CdSbTe3 (C2/m)

This crystal was modelled from CdPTe3 (C2/m; itself made from ZnPS3 by substitution) by replacing P by Sb.

Quantum ESPRESSO relaxed the cell in PBE+D3(BJ), with GBRV 1.5 ultrasoft PBE pseudopotentials, cutoffs of 45 Ry for the orbitals and 360 Ry for the density, and Gaussian smearing of 0.1 eV.

Computing times, on virtual CPUs of a shared server
Method | k-points | One run
PBE+D3(BJ) (Quantum ESPRESSO) | 5×5×4 | 2.1 min on 8 CPUs
One run is the wall time to compute the 10-atom cell from scratch, at fixed geometry with those k-points, plus any analysis of its bands, orbitals and charges, which differs between methods.

A machine-learned potential finds that this structure, once disturbed, distorts and gains at least 77 meV per atom. The density of states is a broadened average over interpolated bands, and can be 20% or more from the value at the Fermi level itself. The orbitals' densities at the program's own Fermi level add up to more than the PBE+D3(BJ) density of states. Two such values in three are over 10% too low, and some by half.

The crystal is monoclinic, C2/m (No. 12), with a = 7.170 Å, b = 12.462 Å, c = 7.712 Å, β = 107.8°. Its sites are Sb 4i (0.067, 0, 0.195); Cd 4g (0, 0.3321, 0); Te 8j (0.279, 0.1871, 0.274), 4i (0.718, 0, 0.274).

Formation energy (eV/atom): PBE+D3(BJ) gives 0.020
Volume per atom (Å³): PBE+D3(BJ) gives 32.82
Density of states at E_F (states/eV per atom): PBE+D3(BJ) gives 0.20

It has no band gap in PBE+D3(BJ), and the states at the Fermi level are mainly Te p. Local-orbital optB88-vdW in the program SIESTA disagrees on the volume per atom, giving 35.91 Å³.